GaAlTeSSe (P1)

GaAlTeSSe was built from GaAlS2Se (Cm; itself made from Ga2S3 by substitution) by replacing 50% of the S by Te in an ordered pattern.

How was it computed?
Our DFT code relaxed the cell in r2SCAN, with our DFT code's soft PAW datasets, plane waves to 500 eV, Gaussian smearing of 0.1 eV. A copy was also relaxed with the hybrid HSE06 (our DFT code) and PBEsol (our DFT code).

Computing times, on virtual CPUs of a shared AMD EPYC server
Method | k-points | One run
r2SCAN (our DFT code) | 6×6×5 | 3 min on 2 CPUs
r2SCAN (GPAW) | 6×6×5 | not given
PBEsol (our DFT code) | 6×6×5 | 3.1 min on 1 CPU
r2SCAN+D3(BJ) (our DFT code) | 6×6×5 | 80 s on 2 CPUs
SCAN+rVV10 (VASP) | 6×6×5 | not given
HSE06 (our DFT code) | 3×3×3 | 75 s on 2 CPUs
HISS (our DFT code) | 3×3×3 | 73 s on 2 CPUs
One run is the wall time to compute the 10-atom cell from scratch, at fixed geometry with those k-points, plus any analysis of its bands, orbitals and charges, which differs between methods. Semilocal runs correct the energies, forces and stresses of HSE06 (our DFT code) and HISS (our DFT code) for a coarse k-mesh, and a single run's time leaves them out.

Spin-orbit coupling is left out of the properties listed below, though the crystal holds Te. The formation energy's elemental references include the S8 molecule. The HSE06 k-mesh is coarse, which can put its gap about 0.05 eV off.

Where are the atoms?
The crystal is triclinic (P1). Its primitive cell in POSCAR format:
GaAlTeSSe
1.0
-2.8344 2.0226 5.9824
-2.9193 1.8412 -5.8485
-5.7953 -3.9238 0.0134
Al Te S Ga Se
2 2 2 2 2
Direct
0.3563 0.6685 0.4957
0.8197 0.1556 0.0227
0.9444 0.2599 0.6197
0.1495 0.1492 0.1321
0.4587 0.8002 0.1397
0.6148 0.6182 0.5999
0.6511 0.3485 0.4936
0.1807 0.8384 0.0067
0.2871 0.9432 0.6267
0.7876 0.4682 0.1132

What does the calculation predict?
Band gap (eV): r2SCAN gives 1.18, HSE06 gives 1.69, PBEsol gives 0.74
Formation energy (eV/atom): r2SCAN gives −0.759, HSE06 gives −0.744, PBEsol gives −0.597
Volume per atom (Å³): r2SCAN gives 26.60, HSE06 gives 26.72, PBEsol gives 25.59
Harmonic-mean electron mass (m_e): r2SCAN gives 0.336

In r2SCAN the gap is indirect; the valence edge is mainly Te p and S p.

What is known of its stability?
At 0 K, r2SCAN finds no imaginary vibration at the zone centre. Its r2SCAN energy of mixing from GaAlS2Se and GaAlTe2Se in the Cm structure is +13 meV/atom.